Relaxed structures: Ba2ZnOsO6

In Ba2ZnOsO6 at 3 GPa, every Zn atom was replaced by Mg or Pb. Each began in the structure of Ba2ZnOsO6, and the atoms and the lattice relaxed at 3 GPa within its symmetry.

Ba2PbOsO6 (Fm-3m), at 3 GPa, spin-polarized, relaxed in PBEsol:
{"group": "Fm-3m", "cell": {"a": 8.522}, "sites": [["Ba", "8c", 0.25, 0.25, 0.25], ["O", "24e", 0, 0, 0.2765], ["Os", "4b", 0, 0, 0.5], ["Pb", "4a", 0, 0, 0]]}
